Relaxed structures: BaCuAs

One point defect at a time was put into BaCuAs: As-on-Cu antisite; Ba vacancy; Cu interstitial. The perfect cell has 24 atoms. Its lattice was held, and the atoms relaxed.

A neutral As-on-Cu antisite in BaCuAs (P63/mmc), 24-atom cell, relaxed in r2SCAN:
{"group": "P-6m2", "cell": {"a": 8.675, "c": 9.249}, "sites": [["As", "1c", "1/3", "2/3", 0], ["As", "1e", "2/3", "1/3", 0], ["As", "1f", "2/3", "1/3", 0.5], ["As", "3j", 0.3016, 0.1508, 0], ["As", "3k", 0.1686, 0.3373, 0.5], ["Ba", "2g", 0, 0, 0.2652], ["Ba", "6n", 0.5031, 0.0062, 0.2497], ["Cu", "1d", "1/3", "2/3", 0.5], ["Cu", "3j", 0.1686, 0.3371, 0], ["Cu", "3k", 0.3357, 0.1679, 0.5]]}

A neutral As-on-Cu antisite in BaCuAs (P63/mmc), 24-atom cell, relaxed in PBEsol:
{"group": "P-6m2", "cell": {"a": 8.56, "c": 9.137}, "sites": [["As", "1a", 0, 0, 0], ["As", "1b", 0, 0, 0.5], ["As", "1e", "2/3", "1/3", 0], ["As", "3j", 0.182, 0.3641, 0], ["As", "3k", 0.5019, 0.0037, 0.5], ["Ba", "2h", "1/3", "2/3", 0.2653], ["Ba", "6n", 0.3276, 0.1638, 0.2505], ["Cu", "1f", "2/3", "1/3", 0.5], ["Cu", "3j", 0.5026, 0.0052, 0], ["Cu", "3k", 0.1657, 0.3314, 0.5]]}

A neutral Ba vacancy in BaCuAs (P63/mmc), 24-atom cell, relaxed in r2SCAN:
{"group": "P-3m1", "cell": {"a": 8.675, "c": 9.249}, "sites": [["As", "2d", "1/3", "2/3", 0.2479], ["As", "6i", 0.167, 0.334, 0.7475], ["Ba", "1b", 0, 0, 0.5], ["Ba", "3e", 0, 0.5, 0], ["Ba", "3f", 0, 0.5, 0.5], ["Cu", "2d", "1/3", "2/3", 0.7466], ["Cu", "6i", 0.1629, 0.3258, 0.246]]}

A neutral Ba vacancy in BaCuAs (P63/mmc), 24-atom cell, relaxed in PBEsol:
{"group": "P-3m1", "cell": {"a": 8.56, "c": 9.137}, "sites": [["As", "2d", "1/3", "2/3", 0.2482], ["As", "6i", 0.1668, 0.3335, 0.748], ["Ba", "1b", 0, 0, 0.5], ["Ba", "3e", 0, 0.5, 0], ["Ba", "3f", 0, 0.5, 0.5], ["Cu", "2d", "1/3", "2/3", 0.7472], ["Cu", "6i", 0.1637, 0.3273, 0.2465]]}

A neutral Cu interstitial in BaCuAs (P63/mmc), 24-atom cell, relaxed in r2SCAN:
25
Lattice="8.6746 0 0 -4.3373 7.5124 0 0 0 9.2485" pbc="T T T"
Ba -0.016 0.043 0
Ba 4.243 0.054 0.014
Ba 2.123 3.749 0
As 4.342 5.005 2.135
Cu 2.089 6.306 2.228
As 6.462 1.267 2.295
Cu 4.317 2.527 2.32
As -0.035 5.038 2.295
Cu -2.199 6.267 2.32
As 2.082 1.302 2.497
Cu -0.066 2.542 2.451
Ba 4.248 0.051 4.631
Cu 1.053 1.896 4.624
Ba -2.14 3.74 4.618
Ba 2.365 4.168 4.624
Ba 4.079 7.137 4.624
Cu 2.173 1.249 6.796
As 0.026 2.489 6.751
Cu 6.465 1.264 6.929
Cu -0.031 5.038 6.929
As 4.319 2.524 6.953
Cu 4.355 4.998 7.021
As -2.195 6.266 6.953
As 2.102 6.299 7.114
Ba -2.136 3.737 9.235

A neutral Cu interstitial in BaCuAs (P63/mmc), 24-atom cell, relaxed in PBEsol:
25
Lattice="8.5597 0 0 -4.2798 7.4129 0 0 0 9.1368" pbc="T T T"
Ba -0.012 0.05 0
Ba 4.183 0.056 0.019
Ba 2.091 3.692 0
As 4.285 4.939 2.089
Cu 2.074 6.215 2.185
As 6.38 1.251 2.274
Cu 4.255 2.493 2.291
As -0.033 4.969 2.274
Cu -2.171 6.188 2.291
Cu -0.065 2.508 2.404
As 2.061 1.281 2.459
Ba 4.195 0.049 4.573
Cu 1.041 1.87 4.568
Ba -2.116 3.692 4.564
Ba 2.34 4.125 4.568
Ba 4.017 7.03 4.568
Cu 2.144 1.233 6.734
As 0.019 2.46 6.677
Cu 6.384 1.248 6.846
Cu -0.029 4.967 6.846
As 4.259 2.491 6.863
As -2.168 6.186 6.863
Cu 4.285 4.939 6.951
As 2.074 6.216 7.049
Ba -2.104 3.685 9.117
